Monoclinic Ge4WZrO8 from first principles

This crystal was derived from Ge4HfSnO8 (P2/m; itself made from Cd2SnO4 by substitution) by replacing Hf by W, then replacing Sn by Zr.

Method
The geometry is from PBEsol (VASP, 520 eV cutoff) under symmetry constraints. Values from the machine-learned potential PET-MAD-S 1.6 follow a separate relaxation.

Computing times, on virtual CPUs of a shared server
Method | k-points | One run
PBEsol (VASP) | 5×11×4 | 3.8 min on 4 CPUs
LAK (VASP) | 5×11×4 | 4.3 min on 6 CPUs
PET-MAD-S 1.6 | n/a | under 1 s on 1 CPU
One run is the wall time to compute the 14-atom cell from scratch, at fixed geometry with those k-points, plus any analysis of its bands, orbitals and charges, which differs between methods.

The density of states is a broadened average over interpolated bands, and can be 20% or more from the value at the Fermi level itself. The orbitals' densities at the program's own Fermi level add up to more than the PBEsol density of states. Two such values in three are over 10% too low, and some by half.

Structure
The crystal is monoclinic (P2/m). Its primitive cell in extended XYZ format, in Å:
14
Lattice="7.061 0 -0.0291 0 2.9662 0 -0.0271 0 9.1825" pbc="T T T"
O 0.984 0 7.315
O 6.05 0 1.838
O 4.43 0 6.309
O 2.604 0 2.845
O 2.311 1.483 5.318
O 4.723 1.483 3.836
O 1.25 1.483 0.794
O 5.784 1.483 8.359
Ge 6.517 1.483 3.029
Ge 0.517 1.483 6.125
Ge 4.017 1.483 7.651
Ge 3.017 1.483 1.503
Zr 0 0 0
W 3.517 0 4.577

Stability
At 0 K, PET-MAD-S 1.6 finds it unstable, with imaginary vibration in a supercell of 56 atoms (down to 403i cm⁻¹).

Properties
Formation energy (eV/atom): PBEsol gives −1.752
Volume per atom (Å³): PBEsol gives 13.74, PET-MAD-S 1.6 gives 14.39
Bulk modulus (GPa): PET-MAD-S 1.6 gives 56
Density of states within 0.4 eV of E_F (states/eV per atom): PBEsol gives 0.24

It has no band gap in PBEsol.